Crystal record: CuCrAsBr (R3m)

The starting structure is that of CuCrS2 (R3m), with S replaced by equal parts of As and Br in one ordered arrangement.

Method
GPAW relaxed the cell in PBE, with GPAW's PBE PAW data sets, plane waves to 550 eV, Gaussian smearing of 0.02 eV. A copy was also relaxed with the machine-learned potential PET-OMat-S.

Computing times, on virtual CPUs of a shared server
Method | k-points | One run
PBE (GPAW) | 9×9×9 | 5.1 min on 8 CPUs
PET-OMat-S | n/a | under 1 s on 1 CPU
One run is the wall time to compute the 4-atom cell from scratch, at fixed geometry with those k-points, plus any analysis of its bands, orbitals and charges, which differs between methods.

The formation energy's elemental references include the Br2 molecule. The spins were started parallel, and another order may lie lower.

Structure
The crystal is trigonal, R3m (No. 160, hexagonal axes), with a = 3.709 Å, c = 20.874 Å. Its sites are Cr 3a (0, 0, 0.0107); Cu 3a (0, 0, 0.8454); As 3a (0, 0, 0.7357); Br 3a (0, 0, 0.2518). Cr has 3 As at 2.46 and 3 Br at 2.88 Å; Cu has 1 As at 2.29 and 3 Br at 2.63 Å.

Stability
At 0 K, PBE finds no imaginary vibration at the zone centre.

Properties
Property | PBE | PET-OMat-S
Band gap (eV) | 0.50 | n/a
Formation energy (eV/atom) | −0.009 | −0.024
Spin moment per atom (μB) | 0.75 | n/a
Volume per atom (Å³) | 20.72 | 20.67
Bulk modulus (GPa) | n/a | 51
Harmonic-mean electron mass (m_e) | 0.852 | n/a
Highest TO phonon at Γ (cm⁻¹) | 292 | 277

In PBE the conduction edge is mainly Cr d.